Computed properties of MnPdO4 (P21/c)

The starting structure is a calculated one, made by putting other elements into a structure from the Materials Project or the Crystallography Open Database and relaxing it with the learned potential PET-OMat.

VASP relaxed the cell in r2SCAN, with PBE PAW potentials (O, Mn_pv, Pd), a 520 eV cutoff, Gaussian smearing of 0.1 eV. That geometry also served for the hybrid HSE06 (VASP). A copy was also relaxed with PBEsol (VASP).

Computing times, on virtual CPUs of a shared Intel Xeon server
Method | k-points | One run
r2SCAN (VASP) | 7×8×7 | not given
r2SCAN (GPAW) | 7×8×7 | 57 min on 8 CPUs
PBEsol (VASP) | 7×8×7 | not given
HSE06 (VASP) | 4×5×4 | not given
PBEsol+DMFT (w2dynamics) | 8×8×8 | not given
One run is the wall time to compute the 12-atom cell from scratch, at fixed geometry with those k-points, plus any analysis of its bands, orbitals and charges, which differs between methods. DMFT's k-points and times are for primitive cells, which can have fewer atoms, and one run covers its bands and all the iterations of its loop.

The formation energy's elemental references include antiferromagnetic fcc Mn. Bulk MnPdO4 was computed with one antiparallel order, which can lower its symmetry. At its relaxed geometry under PBEsol, the parallel order ends about 55 meV per magnetic atom higher, and no other order was tried.

Property | r2SCAN | HSE06 | PBEsol
Band gap (eV) | 0.38 | 1.48 | 0.06
Formation energy (eV/atom) | −1.243 | n/a | −1.111
Volume per atom (Å³) | 9.84 | n/a | 9.69
Harmonic-mean electron mass (m_e) | 1.544 | n/a | n/a
Harmonic-mean hole mass (m_e) | 3.74 | n/a | n/a

In r2SCAN the valence edge is mainly O p, Pd d and Mn d; the conduction edge is mainly Pd d and Mn d. The machine-learned potential SevenNet-l3i5 disagrees on the volume per atom, giving 10.56 Å³. Dynamical mean-field theory (PBEsol+DMFT in w2dynamics; U = 6.8 eV and J = 0.76 eV on Mn d; U = 5.2 eV and J = 0.7 eV on Pd d; a static U of 8 eV on O p) describes the paramagnet at 600 K. Such results depend on U and J, and a gap is typically 0.6 eV off. The paramagnet is an insulator, whose states are 50% Mn and Pd d just below the gap and 74% just above. It has a gap of about 1.1 eV and unscreened d moments of up to 2.9 μB.

At 0 K, the machine-learned potential SevenNet-l3i5 finds no imaginary vibration in a supercell of 24 atoms.

The crystal is monoclinic, P21/c (No. 14), with a = 5.439 Å, b = 4.365 Å, c = 5.419 Å, β = 113.4°. Its sites are O 4e (0.154, 0.228, 0.322), 4e (0.319, 0.780, 0.157); Mn 2a (0, 0, 0); Pd 2d (1/2, 0, 1/2).